Relaxed structures: ZnTe

Films of ZnTe were cut with (10-10) or (11-20) faces. Each has the bulk's composition, and bare surfaces. The in-plane lattice was held at the bulk's, and all atoms relaxed.

The (11-20) surface of ZnTe (P6422), 7.8 Å film, relaxed in PBEsol (Quantum ESPRESSO):
22
Lattice="9.5587 0 0 0 7.383 0 0 0 19.3989" pbc="T T F"
Te 8.012 1.698 6.313
Te 1.547 5.685 6.313
Zn 2.647 0.562 6.665
Zn 6.912 6.821 6.665
Zn 0 0 7.744
Te 4.779 0 7.902
Zn 6.497 2.007 8.504
Zn 3.062 5.376 8.504
Te 1.591 1.92 8.652
Te 7.968 5.463 8.652
Zn 0 3.692 9.699
Te 4.779 3.692 9.699
Te 7.968 1.92 10.747
Te 1.591 5.463 10.747
Zn 3.062 2.007 10.895
Zn 6.497 5.376 10.895
Te 4.779 0 11.497
Zn 0 0 11.655
Zn 6.912 0.562 12.734
Zn 2.647 6.821 12.734
Te 1.547 1.698 13.086
Te 8.012 5.685 13.086
